Relaxed structures: MgTi2O4

In MgTi2O4, every Mg atom was replaced by Co, Cu or Zn. Each began in the structure of MgTi2O4, and the atoms and the lattice relaxed within its symmetry.

MgTi2O4 (Fd-3m), spin-polarized, relaxed in r2SCAN (VASP):
{"group": "Fd-3m", "origin": 2, "cell": {"a": 8.491}, "sites": [["Mg", "8a", 0.125, 0.125, 0.125], ["O", "32e", 0.0079, 0.0079, 0.7421], ["Ti", "16d", 0, 0, 0.5]]}

MgTi2O4 (Fd-3m), spin-polarized, relaxed in BEEF-vdW (VASP):
{"group": "Fd-3m", "origin": 2, "cell": {"a": 8.568}, "sites": [["Mg", "8a", 0.125, 0.125, 0.125], ["O", "32e", 0.0081, 0.0081, 0.7419], ["Ti", "16d", 0, 0, 0.5]]}

CoTi2O4 (Fd-3m), spin-polarized, relaxed in PBEsol (GPAW) (doubtful):
{"group": "Fd-3m", "origin": 2, "cell": {"a": 8.381}, "sites": [["Co", "8a", 0.125, 0.125, 0.125], ["O", "32e", 0.0087, 0.0087, 0.7413], ["Ti", "16d", 0, 0, 0.5]]}

CoTi2O4 (Fd-3m), spin-polarized, relaxed in BEEF-vdW (VASP) (doubtful):
{"group": "Fd-3m", "origin": 2, "cell": {"a": 8.541}, "sites": [["Co", "8a", 0.125, 0.125, 0.125], ["O", "32e", 0.0098, 0.0098, 0.7402], ["Ti", "16d", 0, 0, 0.5]]}

ZnTi2O4 (Fd-3m), relaxed in PBEsol (GPAW):
{"group": "Fd-3m", "origin": 2, "cell": {"a": 8.42}, "sites": [["O", "32e", 0.0082, 0.0082, 0.7418], ["Ti", "16d", 0, 0, 0.5], ["Zn", "8a", 0.125, 0.125, 0.125]]}

ZnTi2O4 (Fd-3m), relaxed in BEEF-vdW (VASP) (doubtful: the cells may be in different spin or electronic states, so their differences needn't come from the stated change):
{"group": "Fd-3m", "origin": 2, "cell": {"a": 8.56}, "sites": [["O", "32e", 0.0092, 0.0092, 0.7408], ["Ti", "16d", 0, 0, 0.5], ["Zn", "8a", 0.125, 0.125, 0.125]]}
